Monoclinic W4FeCoB4 from first principles

W4FeCoB4 was derived from W2FeB2 (Immm) by replacing 50% of the Fe by Co in an ordered pattern.

Method
PBE: plane-wave DFT (VASP), gave the structure
MACE-MPA-0: machine-learned potential, relaxed for itself

Computing times, on virtual CPUs of a shared server
Method | k-points | One run
PBE (VASP) | 8×8×6 | not given
r2SCAN (GPAW) | 8×8×6 | 6.6 min on 8 CPUs
MACE-MPA-0 | n/a | under 1 s on 1 CPU
One run is the wall time to compute the 10-atom cell from scratch, at fixed geometry with those k-points, plus any analysis of its bands, orbitals and charges, which differs between methods.

The density of states is a broadened average over interpolated bands, and can be 20% or more from the value at the Fermi level itself. The properties listed below are for a state with no moment on Co or Fe.

Structure
The crystal is monoclinic (C2/m). Its primitive cell in JSON:
{"lattice_angstrom": [[1.5883, 2.2891, 3.5595], [1.5883, -2.2891, 3.5595], [6.3586, 0.0, -0.0024]], "species": ["B", "B", "B", "B", "Co", "Fe", "W", "W", "W", "W"], "fractional": [[0.7049, 0.2943, 0.7502], [0.7057, 0.2951, 0.2498], [0.2951, 0.7057, 0.2498], [0.2943, 0.7049, 0.7502], [0.0, 0.0, 0.0], [0.0, 0.0, 0.5], [0.7023, 0.7023, 0.8983], [0.7016, 0.7016, 0.3999], [0.2977, 0.2977, 0.1017], [0.2984, 0.2984, 0.6001]]}

Stability
At 0 K, MACE-MPA-0 finds no imaginary vibration in a supercell of 80 atoms.

Properties
Method | Formation energy (eV/atom) | Volume per atom (Å³) | Bulk modulus (GPa) | Density of states within 0.4 eV of E_F (states/eV per atom)
PBE | −0.445 | 10.36 | n/a | 0.53
MACE-MPA-0 | −0.460 | 10.41 | 390 | n/a

It has no band gap in PBE, and the states at the Fermi level are mainly W d, Fe d and Co d.